Relaxed structures: SrMgLaIn

The outermost plane of In on both faces of a (110) film of SrMgLaIn was replaced by Cd, Hg or Pb. The film has 20 atoms in its cell. They relaxed, at the in-plane lattice that an earlier step gave it.

A (110) film of SrMgLaIn, about 14 Å thick, relaxed in PBEsol:
20
Lattice="8.1539 0 0 0 5.5743 0 0 0 24.1486" pbc="T T F"
Sr 8.103 2.787 6.283
In 5.851 0 6.601
Mg 2.378 0 6.672
La 4.251 2.787 6.698
Sr 8.111 0 9.177
Mg 2.085 2.787 9.208
In 6.172 2.787 9.273
La 4.147 0 9.477
Mg 2.03 0 12.074
In 6.183 0 12.074
Sr 0.011 2.787 12.074
La 4.245 2.787 12.074
La 4.147 0 14.671
Mg 2.085 2.787 14.941
In 6.172 2.787 14.876
Sr 8.111 0 14.971
Mg 2.378 0 17.476
In 5.851 0 17.547
La 4.251 2.787 17.451
Sr 8.103 2.787 17.866

A (110) film of SrMgLaIn, about 14 Å thick, relaxed in r2SCAN:
20
Lattice="8.1539 0 0 0 5.5743 0 0 0 24.1486" pbc="T T F"
Sr 8.119 2.787 6.102
In 5.832 0 6.484
La 4.226 2.787 6.545
Mg 2.4 0 6.567
Sr 8.116 0 9.087
Mg 2.069 2.787 9.115
In 6.183 2.787 9.174
La 4.145 0 9.459
Mg 1.981 0 12.074
In 6.237 0 12.074
Sr 0.016 2.787 12.074
La 4.255 2.787 12.074
La 4.145 0 14.689
Mg 2.069 2.787 15.034
In 6.183 2.787 14.974
Sr 8.116 0 15.061
Mg 2.4 0 17.582
La 4.226 2.787 17.604
In 5.832 0 17.664
Sr 8.119 2.787 18.046

A (110) film of SrMgLaIn, about 14 Å thick, with Cd for the outermost In, relaxed in PBEsol:
20
Lattice="8.1539 0 0 0 5.5743 0 0 0 24.5829" pbc="T T F"
Sr 8.113 2.787 6.572
Mg 2.291 0 6.902
Cd 5.94 0 6.896
La 4.225 2.787 6.911
Mg 2.11 2.787 9.449
In 6.157 2.787 9.448
Sr 8.118 0 9.474
La 4.16 0 9.61
Mg 2.13 0 12.291
In 6.1 0 12.291
La 4.23 2.787 12.291
Sr 8.132 2.787 12.291
La 4.16 0 14.973
Sr 8.118 0 15.109
Mg 2.11 2.787 15.134
In 6.157 2.787 15.134
Mg 2.291 0 17.681
Cd 5.94 0 17.687
La 4.225 2.787 17.672
Sr 8.113 2.787 18.011

A (110) film of SrMgLaIn, about 14 Å thick, with Cd for the outermost In, relaxed in r2SCAN:
20
Lattice="8.1539 0 0 0 5.5743 0 0 0 24.5829" pbc="T T F"
Sr 8.132 2.787 6.376
La 4.215 2.787 6.735
Mg 2.308 0 6.808
Cd 5.929 0 6.778
Mg 2.094 2.787 9.331
In 6.166 2.787 9.304
Sr 8.115 0 9.394
La 4.158 0 9.588
Mg 2.083 0 12.291
In 6.14 0 12.291
La 4.232 2.787 12.291
Sr 8.133 2.787 12.291
La 4.158 0 14.994
Sr 8.115 0 15.189
Mg 2.094 2.787 15.252
In 6.166 2.787 15.279
Mg 2.308 0 17.775
Cd 5.929 0 17.805
La 4.215 2.787 17.848
Sr 8.132 2.787 18.207

A (110) film of SrMgLaIn, about 14 Å thick, with Hg for the outermost In, relaxed in PBEsol:
20
Lattice="8.1539 0 0 0 5.5743 0 0 0 24.5829" pbc="T T F"
Sr 8.088 2.787 6.584
Mg 2.29 0 6.906
La 4.269 2.787 6.898
Hg 5.931 0 6.968
Mg 2.118 2.787 9.429
Sr 8.109 0 9.461
In 6.149 2.787 9.487
La 4.155 0 9.612
Mg 2.122 0 12.291
In 6.108 0 12.291
La 4.221 2.787 12.291
Sr 8.153 2.787 12.291
La 4.155 0 14.971
Sr 8.109 0 15.122
In 6.149 2.787 15.096
Mg 2.118 2.787 15.154
Hg 5.931 0 17.614
Mg 2.29 0 17.677
La 4.269 2.787 17.684
Sr 8.088 2.787 17.999

A (110) film of SrMgLaIn, about 14 Å thick, with Hg for the outermost In, relaxed in r2SCAN:
20
Lattice="8.1539 0 0 0 5.5743 0 0 0 24.5829" pbc="T T F"
Sr 8.104 2.787 6.407
La 4.255 2.787 6.74
Mg 2.293 0 6.802
Hg 5.934 0 6.846
Mg 2.101 2.787 9.323
Sr 8.108 0 9.385
In 6.16 2.787 9.362
La 4.153 0 9.574
Mg 2.09 0 12.291
In 6.137 0 12.291
La 4.222 2.787 12.291
Sr 8.153 2.787 12.291
La 4.153 0 15.009
Sr 8.108 0 15.198
In 6.16 2.787 15.221
Mg 2.101 2.787 15.259
Hg 5.934 0 17.737
Mg 2.293 0 17.781
La 4.255 2.787 17.843
Sr 8.104 2.787 18.176

A (110) film of SrMgLaIn, about 14 Å thick, with Pb for the outermost In, relaxed in PBEsol:
20
Lattice="8.1539 0 0 0 5.5743 0 0 0 24.5829" pbc="T T F"
Pb 5.852 0 6.539
Sr 8.071 2.787 6.469
Mg 2.392 0 6.827
La 4.34 2.787 6.969
Sr 8.078 0 9.335
Mg 2.083 2.787 9.429
In 6.146 2.787 9.647
La 4.169 0 9.69
Mg 1.997 0 12.291
In 6.222 0 12.291
Sr 0.04 2.787 12.291
La 4.147 2.787 12.291
La 4.169 0 14.892
In 6.146 2.787 14.936
Sr 8.078 0 15.248
Mg 2.083 2.787 15.154
La 4.34 2.787 17.614
Mg 2.392 0 17.756
Pb 5.852 0 18.043
Sr 8.071 2.787 18.114

A (110) film of SrMgLaIn, about 14 Å thick, with Pb for the outermost In, relaxed in r2SCAN:
20
Lattice="8.1539 0 0 0 5.5743 0 0 0 24.5829" pbc="T T F"
Sr 8.085 2.787 6.291
Pb 5.856 0 6.378
Mg 2.411 0 6.71
La 4.339 2.787 6.857
Sr 8.074 0 9.238
Mg 2.059 2.787 9.363
In 6.155 2.787 9.605
La 4.159 0 9.656
Mg 1.952 0 12.291
In 6.268 0 12.291
Sr 0.045 2.787 12.291
La 4.126 2.787 12.291
La 4.159 0 14.927
In 6.155 2.787 14.978
Mg 2.059 2.787 15.22
Sr 8.074 0 15.345
La 4.339 2.787 17.726
Mg 2.411 0 17.873
Pb 5.856 0 18.205
Sr 8.085 2.787 18.292
